MgLaCuZn (F-43m)

MgLaCuZn was built from MgScCuZn (F-43m) by replacing Sc by La.

r2SCAN: meta-GGA DFT (our DFT code), gave the structure
PBEsol: plane-wave DFT (our DFT code), relaxed for itself

Computing times, on virtual CPUs of a shared AMD EPYC server
Method | k-points | One run
r2SCAN (our DFT code) | 11×11×11 | 30 s on 1 CPU
PBEsol (our DFT code) | 11×11×11 | 23 s on 1 CPU
SCAN (VASP) | 11×11×11 | not given
HSE06 (our DFT code) | 9×9×9 | 42 s on 6 CPUs
N12-SX (VASP) | 10×10×10 | not given
One run is the wall time to compute the 4-atom cell from scratch, at fixed geometry with those k-points, plus any analysis of its bands, orbitals and charges, which differs between methods. N12-SX (VASP) takes its exact exchange from every second k-point along each axis.

The plasma energy is the unscreened one, from the bands' slopes on the Fermi surface, which was sampled on a fine grid of its own, and not on the k-mesh. It is not the plasmon's energy, which is shifted by transitions between bands. Among metals that have been measured, Drude fits to optical data mostly come within 10% of such values for simple and noble metals. They are up to about 40% lower for transition metals and their compounds, and lower still for strongly correlated ones. The resistivity is only the part that phonons cause in a perfect, ordered crystal, by the Boltzmann equation with harmonic phonons and no thermal expansion. In tests, half of 74 compounds measured 1.1 to 2 times r2SCAN's value, or 1.2 to 2.1 times PBEsol's, in part from their defects. A quarter measured more, carbides often several times as much, and a few about a third less than was computed.

The crystal is cubic (F-43m). Its primitive cell in POSCAR format:
MgLaCuZn
1.0
0 3.4812 3.4812
3.4812 0 3.4812
3.4812 3.4812 0
Mg La Cu Zn
1 1 1 1
Direct
0.5 0.5 0.5
0 0 0
0.75 0.75 0.75
0.25 0.25 0.25

At 0 K, r2SCAN finds no imaginary vibration in a supercell of 256 atoms.

Property | Method and value
Formation energy (eV/atom) | r2SCAN gives −0.228, PBEsol gives −0.210
Volume per atom (Å³) | r2SCAN gives 21.09, PBEsol gives 20.38
Resistivity from phonons at 300 K (mean over directions), in μΩ cm | r2SCAN gives 39.2, PBEsol gives 34.9
Drude plasma energy (mean over directions), in eV | r2SCAN gives 3.44, PBEsol gives 3.34

It has no band gap in r2SCAN. It has none in HSE06 or N12-SX either.